Relaxed structures: MoW3S7Te

In MoW3S7Te, every Mo atom was replaced by Ti, V or Ta. Each began in the structure of MoW3S7Te, and the atoms and the lattice relaxed within its symmetry.

MoW3S7Te (P3m1), relaxed in optB86b-vdW (VASP):
{"group": "P3m1", "cell": {"a": 3.209, "c": 25.258}, "sites": [["Mo", "1b", "1/3", "2/3", 0.621], ["S", "1b", "1/3", "2/3", 0.3152], ["S", "1b", "1/3", "2/3", 0.4389], ["S", "1b", "1/3", "2/3", 0.8028], ["S", "1c", "2/3", "1/3", 0.0705], ["S", "1c", "2/3", "1/3", 0.1943], ["S", "1c", "2/3", "1/3", 0.5596], ["S", "1c", "2/3", "1/3", 0.6826], ["Te", "1b", "1/3", "2/3", 0.942], ["W", "1b", "1/3", "2/3", 0.1324], ["W", "1c", "2/3", "1/3", 0.377], ["W", "1c", "2/3", "1/3", 0.8637]]}

MoW3S7Te (P3m1), relaxed in HSE06+D3(BJ) (our DFT code):
{"group": "P3m1", "cell": {"a": 3.156, "c": 24.241}, "sites": [["Mo", "1b", "1/3", "2/3", 0.6213], ["S", "1b", "1/3", "2/3", 0.3129], ["S", "1b", "1/3", "2/3", 0.4407], ["S", "1b", "1/3", "2/3", 0.8015], ["S", "1c", "2/3", "1/3", 0.0677], ["S", "1c", "2/3", "1/3", 0.1955], ["S", "1c", "2/3", "1/3", 0.558], ["S", "1c", "2/3", "1/3", 0.6847], ["Te", "1b", "1/3", "2/3", 0.9449], ["W", "1b", "1/3", "2/3", 0.1316], ["W", "1c", "2/3", "1/3", 0.3767], ["W", "1c", "2/3", "1/3", 0.8643]]}

TiW3S7Te (P3m1), relaxed in rVV10 (our DFT code):
{"group": "P3m1", "cell": {"a": 3.294, "c": 25.162}, "sites": [["S", "1b", "1/3", "2/3", 0.3162], ["S", "1b", "1/3", "2/3", 0.44], ["S", "1b", "1/3", "2/3", 0.8012], ["S", "1c", "2/3", "1/3", 0.0711], ["S", "1c", "2/3", "1/3", 0.195], ["S", "1c", "2/3", "1/3", 0.5603], ["S", "1c", "2/3", "1/3", 0.6819], ["Te", "1b", "1/3", "2/3", 0.9403], ["Ti", "1b", "1/3", "2/3", 0.6212], ["W", "1b", "1/3", "2/3", 0.1331], ["W", "1c", "2/3", "1/3", 0.3781], ["W", "1c", "2/3", "1/3", 0.8616]]}

TiW3S7Te (P3m1), relaxed in optB86b-vdW (VASP):
{"group": "P3m1", "cell": {"a": 3.244, "c": 25.007}, "sites": [["S", "1b", "1/3", "2/3", 0.3162], ["S", "1b", "1/3", "2/3", 0.4401], ["S", "1b", "1/3", "2/3", 0.8014], ["S", "1c", "2/3", "1/3", 0.0703], ["S", "1c", "2/3", "1/3", 0.1944], ["S", "1c", "2/3", "1/3", 0.5604], ["S", "1c", "2/3", "1/3", 0.6825], ["Te", "1b", "1/3", "2/3", 0.9406], ["Ti", "1b", "1/3", "2/3", 0.6215], ["W", "1b", "1/3", "2/3", 0.1324], ["W", "1c", "2/3", "1/3", 0.3781], ["W", "1c", "2/3", "1/3", 0.8621]]}

TiW3S7Te (P3m1), relaxed in HSE06+D3(BJ) (our DFT code):
{"group": "P3m1", "cell": {"a": 3.194, "c": 24.093}, "sites": [["S", "1b", "1/3", "2/3", 0.3133], ["S", "1b", "1/3", "2/3", 0.4408], ["S", "1b", "1/3", "2/3", 0.8011], ["S", "1c", "2/3", "1/3", 0.0678], ["S", "1c", "2/3", "1/3", 0.1953], ["S", "1c", "2/3", "1/3", 0.5592], ["S", "1c", "2/3", "1/3", 0.6843], ["Te", "1b", "1/3", "2/3", 0.944], ["Ti", "1b", "1/3", "2/3", 0.6219], ["W", "1b", "1/3", "2/3", 0.1316], ["W", "1c", "2/3", "1/3", 0.377], ["W", "1c", "2/3", "1/3", 0.8636]]}

VW3S7Te (P3m1), spin-polarized, relaxed in rVV10 (our DFT code):
{"group": "P3m1", "cell": {"a": 3.26, "c": 25.157}, "sites": [["S", "1b", "1/3", "2/3", 0.3169], ["S", "1b", "1/3", "2/3", 0.4416], ["S", "1b", "1/3", "2/3", 0.7994], ["S", "1c", "2/3", "1/3", 0.0707], ["S", "1c", "2/3", "1/3", 0.1955], ["S", "1c", "2/3", "1/3", 0.5623], ["S", "1c", "2/3", "1/3", 0.68], ["Te", "1b", "1/3", "2/3", 0.9397], ["V", "1b", "1/3", "2/3", 0.6213], ["W", "1b", "1/3", "2/3", 0.1331], ["W", "1c", "2/3", "1/3", 0.3792], ["W", "1c", "2/3", "1/3", 0.8604]]}

VW3S7Te (P3m1), spin-polarized, relaxed in optB86b-vdW (VASP):
{"group": "P3m1", "cell": {"a": 3.212, "c": 24.967}, "sites": [["S", "1b", "1/3", "2/3", 0.3171], ["S", "1b", "1/3", "2/3", 0.4422], ["S", "1b", "1/3", "2/3", 0.7993], ["S", "1c", "2/3", "1/3", 0.0698], ["S", "1c", "2/3", "1/3", 0.195], ["S", "1c", "2/3", "1/3", 0.5624], ["S", "1c", "2/3", "1/3", 0.6803], ["Te", "1b", "1/3", "2/3", 0.9399], ["V", "1b", "1/3", "2/3", 0.6215], ["W", "1b", "1/3", "2/3", 0.1324], ["W", "1c", "2/3", "1/3", 0.3796], ["W", "1c", "2/3", "1/3", 0.8606]]}

VW3S7Te (P3m1), spin-polarized, relaxed in HSE06+D3(BJ) (our DFT code):
{"group": "P3m1", "cell": {"a": 3.159, "c": 24.087}, "sites": [["S", "1b", "1/3", "2/3", 0.3138], ["S", "1b", "1/3", "2/3", 0.4423], ["S", "1b", "1/3", "2/3", 0.7995], ["S", "1c", "2/3", "1/3", 0.0673], ["S", "1c", "2/3", "1/3", 0.1958], ["S", "1c", "2/3", "1/3", 0.5612], ["S", "1c", "2/3", "1/3", 0.6823], ["Te", "1b", "1/3", "2/3", 0.9437], ["V", "1b", "1/3", "2/3", 0.6218], ["W", "1b", "1/3", "2/3", 0.1316], ["W", "1c", "2/3", "1/3", 0.378], ["W", "1c", "2/3", "1/3", 0.8627]]}

TaW3S7Te (P3m1), relaxed in optB86b-vdW (VASP):
{"group": "P3m1", "cell": {"a": 3.248, "c": 25.152}, "sites": [["S", "1b", "1/3", "2/3", 0.3152], ["S", "1b", "1/3", "2/3", 0.4383], ["S", "1b", "1/3", "2/3", 0.8034], ["S", "1c", "2/3", "1/3", 0.0708], ["S", "1c", "2/3", "1/3", 0.194], ["S", "1c", "2/3", "1/3", 0.5578], ["S", "1c", "2/3", "1/3", 0.6844], ["Ta", "1b", "1/3", "2/3", 0.6212], ["Te", "1b", "1/3", "2/3", 0.9418], ["W", "1b", "1/3", "2/3", 0.1324], ["W", "1c", "2/3", "1/3", 0.3767], ["W", "1c", "2/3", "1/3", 0.8638]]}

TaW3S7Te (P3m1), relaxed in HSE06+D3(BJ) (our DFT code):
{"group": "P3m1", "cell": {"a": 3.196, "c": 24.166}, "sites": [["S", "1b", "1/3", "2/3", 0.3128], ["S", "1b", "1/3", "2/3", 0.4397], ["S", "1b", "1/3", "2/3", 0.8024], ["S", "1c", "2/3", "1/3", 0.0681], ["S", "1c", "2/3", "1/3", 0.1952], ["S", "1c", "2/3", "1/3", 0.5562], ["S", "1c", "2/3", "1/3", 0.6868], ["Ta", "1b", "1/3", "2/3", 0.6216], ["Te", "1b", "1/3", "2/3", 0.9447], ["W", "1b", "1/3", "2/3", 0.1316], ["W", "1c", "2/3", "1/3", 0.3762], ["W", "1c", "2/3", "1/3", 0.8646]]}
